Relaxed structures: BaMg2Zn2Ge2

In BaMg2Zn2Ge2, one Ge atom in 8 was replaced by Si, Ga or Sb. All runs used one cell of 28 atoms, in which the atoms and the lattice relaxed.

BaMg2Zn2Ge2 (R-3m), relaxed in r2SCAN:
{"group": "R-3m", "cell": {"a": 4.482, "c": 26.307}, "sites": [["Ba", "3a", 0, 0, 0], ["Ge", "6c", 0, 0, 0.2484], ["Mg", "6c", 0, 0, 0.1403], ["Zn", "6c", 0, 0, 0.4476]]}

BaMg2Zn2Ge2 (R-3m), relaxed in r2SCAN+SOC:
{"group": "R-3m", "cell": {"a": 4.481, "c": 26.302}, "sites": [["Ba", "3a", 0, 0, 0], ["Ge", "6c", 0, 0, 0.2484], ["Mg", "6c", 0, 0, 0.1403], ["Zn", "6c", 0, 0, 0.4476]]}

BaMg2Zn2Ge2 (R-3m), relaxed in HSE06:
{"group": "R-3m", "cell": {"a": 4.518, "c": 26.259}, "sites": [["Ba", "3a", 0, 0, 0], ["Ge", "6c", 0, 0, 0.2486], ["Mg", "6c", 0, 0, 0.1403], ["Zn", "6c", 0, 0, 0.4463]]}

BaMg2Zn2Ge2 (R-3m), relaxed in HSEsol:
{"group": "R-3m", "cell": {"a": 4.462, "c": 25.998}, "sites": [["Ba", "3a", 0, 0, 0], ["Ge", "6c", 0, 0, 0.2491], ["Mg", "6c", 0, 0, 0.1401], ["Zn", "6c", 0, 0, 0.446]]}

Si substituting for Ge in BaMg2Zn2Ge2 (R-3m), 1 in 8, relaxed in r2SCAN:
{"group": "R3m", "cell": {"a": 8.943, "c": 26.308}, "sites": [["Ba", "3a", 0, 0, 0], ["Ba", "9b", 0.1672, 0.3345, 0.3336], ["Ge", "3a", 0, 0, 0.2483], ["Ge", "9b", 0.1667, 0.3334, 0.5818], ["Ge", "9b", 0.1668, 0.3336, 0.0849], ["Mg", "3a", 0, 0, 0.1397], ["Mg", "3a", 0, 0, 0.8601], ["Mg", "9b", 0.0001, 0.5001, 0.8598], ["Mg", "9b", 0.167, 0.334, 0.4738], ["Si", "3a", 0, 0, 0.7537], ["Zn", "3a", 0, 0, 0.4477], ["Zn", "3a", 0, 0, 0.5526], ["Zn", "9b", 0.0036, 0.5018, 0.4463], ["Zn", "9b", 0.1668, 0.3336, 0.8857]]}

Si substituting for Ge in BaMg2Zn2Ge2 (R-3m), 1 in 8, relaxed in PBEsol:
{"group": "R3m", "cell": {"a": 8.915, "c": 25.863}, "sites": [["Ba", "3a", 0, 0, 0.9999], ["Ba", "9b", 0.0015, 0.5008, 0.9996], ["Ge", "3a", 0, 0, 0.7505], ["Ge", "9b", 0.0002, 0.5001, 0.7503], ["Ge", "9b", 0.0004, 0.5002, 0.2495], ["Mg", "3a", 0, 0, 0.1394], ["Mg", "3a", 0, 0, 0.8606], ["Mg", "9b", 0.0002, 0.5001, 0.1398], ["Mg", "9b", 0.0013, 0.5006, 0.86], ["Si", "3a", 0, 0, 0.2473], ["Zn", "3a", 0, 0, 0.4449], ["Zn", "3a", 0, 0, 0.554], ["Zn", "9b", 0.0003, 0.5002, 0.4453], ["Zn", "9b", 0.1684, 0.3367, 0.8899]]}

Si substituting for Ge in BaMg2Zn2Ge2 (R-3m), 1 in 8, relaxed in HSE06:
{"group": "R3m", "cell": {"a": 9.017, "c": 26.255}, "sites": [["Ba", "3a", 0, 0, 0], ["Ba", "9b", 0.1674, 0.3347, 0.3337], ["Ge", "3a", 0, 0, 0.2487], ["Ge", "9b", 0.1667, 0.3334, 0.5821], ["Ge", "9b", 0.1668, 0.3335, 0.0847], ["Mg", "3a", 0, 0, 0.1399], ["Mg", "3a", 0, 0, 0.86], ["Mg", "9b", 0.1667, 0.3333, 0.1931], ["Mg", "9b", 0.1671, 0.3343, 0.4738], ["Si", "3a", 0, 0, 0.7536], ["Zn", "3a", 0, 0, 0.4464], ["Zn", "3a", 0, 0, 0.5538], ["Zn", "9b", 0.003, 0.5015, 0.4449], ["Zn", "9b", 0.1668, 0.3336, 0.8868]]}

Ga substituting for Ge in BaMg2Zn2Ge2 (R-3m), 1 in 8, relaxed in r2SCAN:
{"group": "R3m", "cell": {"a": 8.953, "c": 26.389}, "sites": [["Ba", "3a", 0, 0, 0.9995], ["Ba", "9b", 0.1673, 0.3345, 0.3327], ["Ga", "3a", 0, 0, 0.2489], ["Ge", "3a", 0, 0, 0.7526], ["Ge", "9b", 0.0003, 0.5001, 0.7515], ["Ge", "9b", 0.1667, 0.3335, 0.5804], ["Mg", "3a", 0, 0, 0.14], ["Mg", "3a", 0, 0, 0.8602], ["Mg", "9b", 0.0014, 0.5007, 0.1403], ["Mg", "9b", 0.0049, 0.5025, 0.8596], ["Zn", "3a", 0, 0, 0.4451], ["Zn", "3a", 0, 0, 0.5507], ["Zn", "9b", 0.0001, 0.5, 0.4456], ["Zn", "9b", 0.169, 0.3379, 0.8908]]}

Ga substituting for Ge in BaMg2Zn2Ge2 (R-3m), 1 in 8, relaxed in PBEsol:
{"group": "R3m", "cell": {"a": 8.913, "c": 26.043}, "sites": [["Ba", "3a", 0, 0, 0.0006], ["Ba", "9b", 0.0021, 0.501, 0.0003], ["Ga", "3a", 0, 0, 0.75], ["Ge", "3a", 0, 0, 0.2474], ["Ge", "9b", 0, 0.5, 0.2494], ["Ge", "9b", 0.1672, 0.3344, 0.0853], ["Mg", "3a", 0, 0, 0.1386], ["Mg", "3a", 0, 0, 0.8614], ["Mg", "9b", 0.1673, 0.3346, 0.1932], ["Mg", "9b", 0.1708, 0.3416, 0.4732], ["Zn", "3a", 0, 0, 0.4489], ["Zn", "3a", 0, 0, 0.5587], ["Zn", "9b", 0.0002, 0.5001, 0.5608], ["Zn", "9b", 0.0038, 0.5019, 0.4359]]}

Ga substituting for Ge in BaMg2Zn2Ge2 (R-3m), 1 in 8, relaxed in HSE06:
{"group": "R3m", "cell": {"a": 9.025, "c": 26.382}, "sites": [["Ba", "3a", 0, 0, 0.9995], ["Ba", "9b", 0.1676, 0.3352, 0.3329], ["Ga", "3a", 0, 0, 0.2495], ["Ge", "3a", 0, 0, 0.7529], ["Ge", "9b", 0.0001, 0.5001, 0.7513], ["Ge", "9b", 0.1667, 0.3335, 0.5805], ["Mg", "3a", 0, 0, 0.1399], ["Mg", "3a", 0, 0, 0.8605], ["Mg", "9b", 0.0013, 0.5007, 0.1404], ["Mg", "9b", 0.0059, 0.5029, 0.8596], ["Zn", "3a", 0, 0, 0.4435], ["Zn", "3a", 0, 0, 0.5515], ["Zn", "9b", 0.1669, 0.3337, 0.7763], ["Zn", "9b", 0.1689, 0.3377, 0.8933]]}

Sb substituting for Ge in BaMg2Zn2Ge2 (R-3m), 1 in 8, relaxed in r2SCAN:
{"group": "R3m", "cell": {"a": 9.069, "c": 26.279}, "sites": [["Ba", "3a", 0, 0, 0.9994], ["Ba", "9b", 0.1708, 0.3416, 0.3356], ["Ge", "3a", 0, 0, 0.7536], ["Ge", "9b", 0.1668, 0.3336, 0.5821], ["Ge", "9b", 0.167, 0.334, 0.0846], ["Mg", "3a", 0, 0, 0.137], ["Mg", "3a", 0, 0, 0.8602], ["Mg", "9b", 0.1675, 0.3349, 0.4737], ["Mg", "9b", 0.1699, 0.3397, 0.1924], ["Sb", "3a", 0, 0, 0.2509], ["Zn", "3a", 0, 0, 0.4507], ["Zn", "3a", 0, 0, 0.5536], ["Zn", "9b", 0.0092, 0.5046, 0.5487], ["Zn", "9b", 0.1675, 0.335, 0.7812]]}

Sb substituting for Ge in BaMg2Zn2Ge2 (R-3m), 1 in 8, relaxed in PBEsol:
{"group": "R3m", "cell": {"a": 9.033, "c": 25.831}, "sites": [["Ba", "3a", 0, 0, 0.0003], ["Ba", "9b", 0.0085, 0.5042, 0.9978], ["Ge", "3a", 0, 0, 0.2476], ["Ge", "9b", 0.0006, 0.5003, 0.7499], ["Ge", "9b", 0.0011, 0.5006, 0.2499], ["Mg", "3a", 0, 0, 0.139], ["Mg", "3a", 0, 0, 0.8629], ["Mg", "9b", 0.0026, 0.5013, 0.8602], ["Mg", "9b", 0.0073, 0.5037, 0.1403], ["Sb", "3a", 0, 0, 0.7478], ["Zn", "3a", 0, 0, 0.4433], ["Zn", "3a", 0, 0, 0.5503], ["Zn", "9b", 0.0019, 0.501, 0.5544], ["Zn", "9b", 0.1708, 0.3416, 0.7836]]}

Sb substituting for Ge in BaMg2Zn2Ge2 (R-3m), 1 in 8, relaxed in r2SCAN+SOC:
{"group": "R3m", "cell": {"a": 9.068, "c": 26.28}, "sites": [["Ba", "3a", 0, 0, 0.0006], ["Ba", "9b", 0.0082, 0.5041, 0.9977], ["Ge", "3a", 0, 0, 0.2464], ["Ge", "9b", 0.0002, 0.5001, 0.7511], ["Ge", "9b", 0.0007, 0.5003, 0.2488], ["Mg", "3a", 0, 0, 0.1399], ["Mg", "3a", 0, 0, 0.863], ["Mg", "9b", 0.0014, 0.5007, 0.8597], ["Mg", "9b", 0.0062, 0.5031, 0.141], ["Sb", "3a", 0, 0, 0.749], ["Zn", "3a", 0, 0, 0.4467], ["Zn", "3a", 0, 0, 0.5494], ["Zn", "9b", 0.0016, 0.5008, 0.5521], ["Zn", "9b", 0.1713, 0.3426, 0.7846]]}

Sb substituting for Ge in BaMg2Zn2Ge2 (R-3m), 1 in 8, relaxed in HSE06:
{"group": "R3m", "cell": {"a": 9.148, "c": 26.198}, "sites": [["Ba", "3a", 0, 0, 0.0007], ["Ba", "9b", 0.0076, 0.5038, 0.9979], ["Ge", "3a", 0, 0, 0.2468], ["Ge", "9b", 0, 0.5, 0.7509], ["Ge", "9b", 0.0003, 0.5002, 0.249], ["Mg", "3a", 0, 0, 0.1401], ["Mg", "3a", 0, 0, 0.8632], ["Mg", "9b", 0.0007, 0.5004, 0.8597], ["Mg", "9b", 0.0057, 0.5029, 0.1409], ["Sb", "3a", 0, 0, 0.749], ["Zn", "3a", 0, 0, 0.4461], ["Zn", "3a", 0, 0, 0.551], ["Zn", "9b", 0.0012, 0.5006, 0.5527], ["Zn", "9b", 0.1715, 0.343, 0.7832]]}

Sb substituting for Ge in BaMg2Zn2Ge2 (R-3m), 1 in 8, relaxed in HSEsol:
{"group": "R3m", "cell": {"a": 9.029, "c": 25.946}, "sites": [["Ba", "3a", 0, 0, 0.0007], ["Ba", "9b", 0.0081, 0.504, 0.9978], ["Ge", "3a", 0, 0, 0.2471], ["Ge", "9b", 0.0005, 0.5002, 0.2496], ["Ge", "9b", 0.1667, 0.3334, 0.0838], ["Mg", "3a", 0, 0, 0.1399], ["Mg", "3a", 0, 0, 0.8631], ["Mg", "9b", 0.0007, 0.5003, 0.8598], ["Mg", "9b", 0.0055, 0.5028, 0.1408], ["Sb", "3a", 0, 0, 0.7483], ["Zn", "3a", 0, 0, 0.4459], ["Zn", "3a", 0, 0, 0.5516], ["Zn", "9b", 0.0013, 0.5006, 0.5531], ["Zn", "9b", 0.1713, 0.3425, 0.7828]]}
